Computed properties of Ga2AlN2P (P63mc)

The starting structure is that of GaN (P6_3mc), with 1/3 of the Ga replaced by Al and 1/3 of the N replaced by P in one ordered arrangement.

Method
We optimised the atoms and lattice with plane-wave r2SCAN in our DFT code, keeping the symmetry. For comparison we relaxed it with PBEsol (our DFT code) and the machine-learned potential PET-MAD-S 1.6.

Computing times, on virtual CPUs of a shared AMD EPYC server
Method | k-points | One run
r2SCAN (our DFT code) | 11×11×2 | 53 s on 1 CPU
r2SCAN (VASP) | 11×11×2 | not given
PBEsol (our DFT code) | 11×11×2 | 34 s on 1 CPU
MVS (VASP) | 11×11×2 | not given
r2SCAN+SOC (our DFT code) | 11×11×2 | 1.8 min on 1 CPU
HSE06 (our DFT code) | 10×10×2 | 84 s on 4 CPUs
PET-MAD-S 1.6 | n/a | under 1 s on 1 CPU
One run is the wall time to compute the 12-atom cell from scratch, at fixed geometry with those k-points, plus any analysis of its bands, orbitals and charges, which differs between methods.

The formation energy's elemental references include orthorhombic P. The hardness isn't simulated, but is estimated as 0.151 times the shear modulus, by Teter's empirical rule. In tests on known covalent crystals, that was typically within 20% of the measured hardness, and at times 50% off. It leaves out the hardening of real samples by alloying, dopants and other defects. The density of states is a broadened average over interpolated bands, and can be 20% or more from the value at the Fermi level itself.

Properties
Property | Method and value
Formation energy (eV/atom) | r2SCAN gives −0.636, PBEsol gives −0.553, PET-MAD-S 1.6 gives −0.668
Bulk modulus (GPa) | PBEsol gives 136, PET-MAD-S 1.6 gives 142
Vickers hardness estimate (GPa) | PBEsol gives 10.7, PET-MAD-S 1.6 gives 11.2
Density of states within 0.4 eV of E_F (states/eV per atom) | r2SCAN gives 0.04, PBEsol gives 0.06

Stability
At 0 K, PBEsol finds no imaginary vibration at the zone centre.

Structure
The crystal is hexagonal (P63mc). Its primitive cell in fractional coordinates:
a, b, c = 3.365, 3.365, 16.716 Å; α, β, γ = 90°, 90°, 120°
N 0.3333 0.6667 0.7198
N 0.6667 0.3333 0.863
N 0.3333 0.6667 0.363
N 0.6667 0.3333 0.2198
Al 0.3333 0.6667 0.8329
Al 0.6667 0.3333 0.3329
P 0.6667 0.3333 0.5439
P 0.3333 0.6667 0.0439
Ga 0.6667 0.3333 0.6849
Ga 0.3333 0.6667 0.4805
Ga 0.3333 0.6667 0.1849
Ga 0.6667 0.3333 0.9805